Relaxed structures: Sc2Ge2O7

In Sc2Ge2O7 at 9 GPa, every Sc atom was replaced by Al or In. Each began in the structure of Sc2Ge2O7, and the atoms and the lattice relaxed at 9 GPa within its symmetry.

Sc2Ge2O7 (C2/m), at 9 GPa, relaxed in r2SCAN (VASP):
{"group": "C2/m", "cell": {"a": 6.5, "b": 8.453, "c": 4.847, "beta": 101.58}, "sites": [["Ge", "4i", 0.242, 0, 0.4106], ["O", "2c", 0, 0, 0.5], ["O", "4i", 0.0847, 0.5, 0.2653], ["O", "8j", 0.2433, 0.172, 0.214], ["Sc", "4g", 0, 0.3048, 0]]}

Al2Ge2O7 (C2/m), at 9 GPa, relaxed in r2SCAN (VASP):
{"group": "C2/m", "cell": {"a": 5.895, "b": 8.147, "c": 4.787, "beta": 102.08}, "sites": [["Al", "4g", 0, 0.3114, 0], ["Ge", "4i", 0.2482, 0.5, 0.609], ["O", "2c", 0, 0, 0.5], ["O", "4i", 0.0695, 0.5, 0.2551], ["O", "8j", 0.236, 0.1835, 0.2008]]}

Al2Ge2O7 (C2/m), at 9 GPa, relaxed in PBEsol (VASP):
{"group": "C2/m", "cell": {"a": 5.906, "b": 8.161, "c": 4.786, "beta": 101.85}, "sites": [["Al", "4g", 0, 0.3109, 0], ["Ge", "4i", 0.2477, 0.5, 0.6087], ["O", "2c", 0, 0, 0.5], ["O", "4i", 0.07, 0.5, 0.2543], ["O", "8j", 0.2376, 0.184, 0.2016]]}

Al2Ge2O7 (C2/m), at 9 GPa, relaxed in HSE06 (VASP):
{"group": "C2/m", "cell": {"a": 5.903, "b": 8.126, "c": 4.781, "beta": 102.26}, "sites": [["Al", "4g", 0, 0.3115, 0], ["Ge", "4i", 0.2496, 0.5, 0.6083], ["O", "2c", 0, 0, 0.5], ["O", "4i", 0.0701, 0.5, 0.2563], ["O", "8j", 0.2355, 0.1822, 0.1999]]}

Al2Ge2O7 (C2/m), at 9 GPa, relaxed in LDA (SIESTA):
{"group": "C2/m", "cell": {"a": 5.916, "b": 8.067, "c": 4.758, "beta": 101.65}, "sites": [["Al", "4g", 0, 0.3091, 0], ["Ge", "4i", 0.2458, 0.5, 0.6064], ["O", "2c", 0, 0, 0.5], ["O", "4i", 0.0703, 0.5, 0.2504], ["O", "8j", 0.2416, 0.1877, 0.2066]]}

In2Ge2O7 (C2/m), at 9 GPa, relaxed in r2SCAN (VASP):
{"group": "C2/m", "cell": {"a": 6.625, "b": 8.545, "c": 4.871, "beta": 101.16}, "sites": [["Ge", "4i", 0.2398, 0, 0.4148], ["In", "4g", 0, 0.3013, 0], ["O", "2c", 0, 0, 0.5], ["O", "4i", 0.0889, 0.5, 0.2674], ["O", "8j", 0.2452, 0.1711, 0.2219]]}

In2Ge2O7 (C2/m), at 9 GPa, relaxed in PBEsol (VASP):
{"group": "C2/m", "cell": {"a": 6.592, "b": 8.527, "c": 4.871, "beta": 100.71}, "sites": [["Ge", "4i", 0.2422, 0, 0.4153], ["In", "4g", 0, 0.3002, 0], ["O", "2c", 0, 0, 0.5], ["O", "4i", 0.0858, 0.5, 0.2669], ["O", "8j", 0.2463, 0.1731, 0.2242]]}

In2Ge2O7 (C2/m), at 9 GPa, relaxed in HSE06 (VASP):
{"group": "C2/m", "cell": {"a": 6.597, "b": 8.585, "c": 4.866, "beta": 101.57}, "sites": [["Ge", "4i", 0.2381, 0, 0.4122], ["In", "4g", 0, 0.3033, 0], ["O", "2c", 0, 0, 0.5], ["O", "4i", 0.0891, 0.5, 0.2698], ["O", "8j", 0.2432, 0.169, 0.2183]]}

In2Ge2O7 (C2/m), at 9 GPa, relaxed in LDA (SIESTA):
{"group": "C2/m", "cell": {"a": 6.583, "b": 8.31, "c": 4.86, "beta": 99.08}, "sites": [["Ge", "4i", 0.2492, 0, 0.4232], ["In", "4g", 0, 0.2929, 0], ["O", "2c", 0, 0, 0.5], ["O", "4i", 0.0804, 0.5, 0.2626], ["O", "8j", 0.2491, 0.3196, 0.7652]]}
